Mg3Pd2In (P4/mmm)

The starting structure is a calculated one from the Alexandria database (agm003421173).

Method
Our DFT code relaxed the cell in r2SCAN, with our DFT code's soft PAW datasets, plane waves to 500 eV, Gaussian smearing of 0.1 eV. A copy was also relaxed with PBEsol (our DFT code).

Computing times, on virtual CPUs of a shared AMD EPYC server
Method | k-points | One run
r2SCAN (our DFT code) | 13×13×4 | 49 s on 1 CPU
PBEsol (our DFT code) | 13×13×4 | 32 s on 1 CPU
r2SCAN+SOC (VASP) | 13×13×4 | not given
OFR2 (VASP) | 13×13×4 | not given
HSE06 (our DFT code) | 11×11×3 | 54 s on 4 CPUs
One run is the wall time to compute the 6-atom cell from scratch, at fixed geometry with those k-points, plus any analysis of its bands, orbitals and charges, which differs between methods.

The plasma energy is the unscreened one, from the bands' slopes on the Fermi surface, which was sampled on a fine grid of its own, and not on the k-mesh. It is not the plasmon's energy, which is shifted by transitions between bands. Among metals that have been measured, Drude fits to optical data mostly come within 10% of such values for simple and noble metals. They are up to about 40% lower for transition metals and their compounds, and lower still for strongly correlated ones. The mean over directions is a root mean square. The resistivity is only the part that phonons cause in a perfect, ordered crystal, by the Boltzmann equation with harmonic phonons and no thermal expansion. In tests, half of 74 compounds measured 1.1 to 2 times r2SCAN's value, or 1.2 to 2.1 times PBEsol's, in part from their defects. A quarter measured more, carbides often several times as much, and a few about a third less than was computed. The mean over directions is the inverse of the mean conductivity, and is near a polycrystal's value.

Structure
The crystal is tetragonal (P4/mmm). Its primitive cell in POSCAR format:
Mg3Pd2In
1.0
3.1855 0 0
0 3.1855 0
0 0 10.5811
Mg Pd In
3 2 1
Direct
0 0 0
0 0 0.2937
0 0 0.7063
0.5 0.5 0.1514
0.5 0.5 0.8486
0.5 0.5 0.5

Properties
Formation energy (eV/atom): r2SCAN gives −0.547, PBEsol gives −0.525
Volume per atom (Å³): r2SCAN gives 17.89, PBEsol gives 17.71
Resistivity from phonons at 300 K (mean over directions), in μΩ cm: r2SCAN gives 6.83, PBEsol gives 6.20
Drude plasma energy (mean over directions), in eV: r2SCAN gives 6.99, PBEsol gives 6.93

It has no band gap in r2SCAN. It has none in HSE06 either.

Stability
At 0 K, r2SCAN finds no imaginary vibration in a supercell of 192 atoms.